Zn4SeTe3 (P3m1)

This crystal was modelled from Cd4SeTe3 (P3m1; itself made from CdTe by substitution) by replacing Cd by Zn.

We optimised the atoms and lattice with plane-wave PBEsol in VASP, keeping the symmetry. We then ran the hybrid HSE06+D3(BJ) (VASP) on the result. For comparison we relaxed it with the machine-learned potential SevenNet-l3i5.

Computing times, on virtual CPUs of a shared server
Method | k-points | One run
PBEsol (VASP) | 8×8×2 | 82 s on 1 CPU
HSE06+D3(BJ) (VASP) | 4×4×1 | 4.7 min on 1 CPU
SevenNet-l3i5 | n/a | under 1 s on 1 CPU
One run is the wall time to compute the 8-atom cell from scratch, at fixed geometry with those k-points, plus any analysis of its bands, orbitals and charges, which differs between methods.

Spin-orbit coupling is left out of the properties listed below, though the crystal holds Te.

Band gap (eV): PBEsol gives 0.61, HSE06+D3(BJ) gives 1.65
Formation energy (eV/atom): PBEsol gives −0.442, SevenNet-l3i5 gives −0.516
Volume per atom (Å³): PBEsol gives 26.56, SevenNet-l3i5 gives 28.18
Bulk modulus (GPa): PBEsol gives 53, SevenNet-l3i5 gives 46

In PBEsol the gap is direct; the valence edge is mainly Te p; the conduction edge is mainly Zn s and Se s. Local-orbital RPBE in the program SIESTA disagrees on the volume per atom, giving 30.48 Å³.

At 0 K, PBEsol finds no imaginary vibration at the zone centre.

The crystal is trigonal (P3m1). Its primitive cell in JSON:
{"lattice_angstrom": [[-2.1055, 3.6468, 0.0], [-2.1055, -3.6468, 0.0], [0.0, 0.0, 13.8371]], "species": ["Se", "Zn", "Zn", "Zn", "Zn", "Te", "Te", "Te"], "fractional": [[0.3333, 0.6667, 0.8117], [0.3333, 0.6667, 0.9888], [0.6667, 0.3333, 0.7607], [0.3333, 0.6667, 0.5029], [0.6667, 0.3333, 0.246], [0.6667, 0.3333, 0.5701], [0.3333, 0.6667, 0.3133], [0.6667, 0.3333, 0.0565]]}